Relaxed structures: NbCoSi

Superlattices of NbCoSi and NbIrSi were built with (001) interfaces. Each has n planes of Co and then n of Ir, and n was varied. Indices refer to the conventional cell of the ordered crystal (F-43m). Each stands free: its atoms and lattice relaxed, so the two kinds of layer share one in-plane lattice. The two pure crystals are given unstrained, in the same structure.

NbCoSi (F-43m), relaxed in LDA (GPAW):
{"group": "F-43m", "cell": {"a": 5.532}, "sites": [["Co", "4c", 0.25, 0.25, 0.25], ["Nb", "4a", 0, 0, 0], ["Si", "4b", 0, 0, 0.5]]}

NbCoSi (F-43m), relaxed in MS-B86bl (VASP):
{"group": "F-43m", "cell": {"a": 5.592}, "sites": [["Co", "4c", 0.25, 0.25, 0.25], ["Nb", "4a", 0, 0, 0], ["Si", "4b", 0, 0, 0.5]]}

Nb2CoIrSi2 (P-4m2), 1 + 1 superlattice, relaxed in PBEsol (VASP):
{"group": "P-4m2", "cell": {"a": 4.041, "c": 5.783}, "sites": [["Co", "1a", 0, 0, 0], ["Ir", "1c", 0.5, 0.5, 0.5], ["Nb", "2g", 0, 0.5, 0.2284], ["Si", "2g", 0, 0.5, 0.7531]]}

Nb2CoIrSi2 (P-4m2), 1 + 1 superlattice, relaxed in r2SCAN (VASP):
{"group": "P-4m2", "cell": {"a": 4.061, "c": 5.806}, "sites": [["Co", "1a", 0, 0, 0], ["Ir", "1c", 0.5, 0.5, 0.5], ["Nb", "2g", 0, 0.5, 0.2279], ["Si", "2g", 0, 0.5, 0.7521]]}

Nb2CoIrSi2 (P-4m2), 1 + 1 superlattice, relaxed in LDA (GPAW):
{"group": "P-4m2", "cell": {"a": 4.012, "c": 5.746}, "sites": [["Co", "1a", 0, 0, 0], ["Ir", "1c", 0.5, 0.5, 0.5], ["Nb", "2g", 0, 0.5, 0.2289], ["Si", "2g", 0, 0.5, 0.7539]]}

Nb2CoIrSi2 (P-4m2), 1 + 1 superlattice, relaxed in MS-B86bl (VASP):
{"group": "P-4m2", "cell": {"a": 4.056, "c": 5.795}, "sites": [["Co", "1a", 0, 0, 0], ["Ir", "1c", 0.5, 0.5, 0.5], ["Nb", "2g", 0, 0.5, 0.2288], ["Si", "2g", 0, 0.5, 0.7523]]}

Nb2CoIrSi2 (P-4m2), 2 + 2 superlattice, relaxed in HSE06 (VASP):
{"group": "P-4m2", "cell": {"a": 4.042, "c": 11.553}, "sites": [["Co", "2g", 0, 0.5, 0.1178], ["Ir", "2g", 0, 0.5, 0.6319], ["Nb", "1b", 0.5, 0.5, 0], ["Nb", "1c", 0.5, 0.5, 0.5], ["Nb", "2e", 0, 0, 0.2333], ["Si", "1a", 0, 0, 0], ["Si", "1d", 0, 0, 0.5], ["Si", "2f", 0.5, 0.5, 0.2402]]}

Nb2CoIrSi2 (P-4m2), 2 + 2 superlattice, relaxed in PBEsol (VASP):
{"group": "P-4m2", "cell": {"a": 4.041, "c": 11.579}, "sites": [["Co", "2g", 0, 0.5, 0.1179], ["Ir", "2g", 0, 0.5, 0.6319], ["Nb", "1b", 0.5, 0.5, 0], ["Nb", "1c", 0.5, 0.5, 0.5], ["Nb", "2e", 0, 0, 0.2336], ["Si", "1a", 0, 0, 0], ["Si", "1d", 0, 0, 0.5], ["Si", "2f", 0.5, 0.5, 0.2399]]}

Nb2CoIrSi2 (P-4m2), 2 + 2 superlattice, relaxed in r2SCAN (VASP):
{"group": "P-4m2", "cell": {"a": 4.062, "c": 11.625}, "sites": [["Co", "2g", 0, 0.5, 0.1179], ["Ir", "2g", 0, 0.5, 0.6318], ["Nb", "1b", 0.5, 0.5, 0], ["Nb", "1c", 0.5, 0.5, 0.5], ["Nb", "2e", 0, 0, 0.2336], ["Si", "1a", 0, 0, 0], ["Si", "1d", 0, 0, 0.5], ["Si", "2f", 0.5, 0.5, 0.2403]]}

Nb2CoIrSi2 (P-4m2), 2 + 2 superlattice, relaxed in LDA (SIESTA):
{"group": "P-4m2", "cell": {"a": 4.02, "c": 11.528}, "sites": [["Co", "2g", 0, 0.5, 0.1176], ["Ir", "2g", 0, 0.5, 0.6321], ["Nb", "1b", 0.5, 0.5, 0], ["Nb", "1c", 0.5, 0.5, 0.5], ["Nb", "2e", 0, 0, 0.2332], ["Si", "1a", 0, 0, 0], ["Si", "1d", 0, 0, 0.5], ["Si", "2f", 0.5, 0.5, 0.2394]]}

NbIrSi (F-43m), relaxed in PBEsol (VASP):
{"group": "F-43m", "cell": {"a": 5.892}, "sites": [["Ir", "4c", 0.25, 0.25, 0.25], ["Nb", "4a", 0, 0, 0], ["Si", "4b", 0, 0, 0.5]]}

NbIrSi (F-43m), relaxed in LDA (GPAW):
{"group": "F-43m", "cell": {"a": 5.851}, "sites": [["Ir", "4c", 0.25, 0.25, 0.25], ["Nb", "4a", 0, 0, 0], ["Si", "4b", 0, 0, 0.5]]}

NbIrSi (F-43m), relaxed in MS-B86bl (VASP):
{"group": "F-43m", "cell": {"a": 5.906}, "sites": [["Ir", "4c", 0.25, 0.25, 0.25], ["Nb", "4a", 0, 0, 0], ["Si", "4b", 0, 0, 0.5]]}
